Relaxed structures: Rb2Se

In Rb2Se, a fraction x of the Se atoms was replaced by Te. Every composition used one cell of 9 atoms with 3 of these sites, and the atoms and the lattice relaxed.

Rb6TeSe2 (Immm), relaxed in LDA (Quantum ESPRESSO):
{"group": "Immm", "cell": {"a": 5.616, "b": 7.96, "c": 16.811}, "sites": [["Rb", "4h", 0, 0.2348, 0.5], ["Rb", "8l", 0, 0.2578, 0.1721], ["Se", "4i", 0, 0, 0.3317], ["Te", "2a", 0, 0, 0]]}

Rb6Te2Se (Immm), relaxed in LDA (Quantum ESPRESSO):
{"group": "Immm", "cell": {"a": 5.727, "b": 8.117, "c": 17.154}, "sites": [["Rb", "4h", 0, 0.2648, 0.5], ["Rb", "8l", 0, 0.2425, 0.1612], ["Se", "2a", 0, 0, 0], ["Te", "4i", 0, 0, 0.3348]]}

Rb2Te (Fm-3m), relaxed in LDA (Quantum ESPRESSO):
{"group": "Fm-3m", "cell": {"a": 8.261}, "sites": [["Rb", "8c", 0.25, 0.25, 0.25], ["Te", "4a", 0, 0, 0]]}
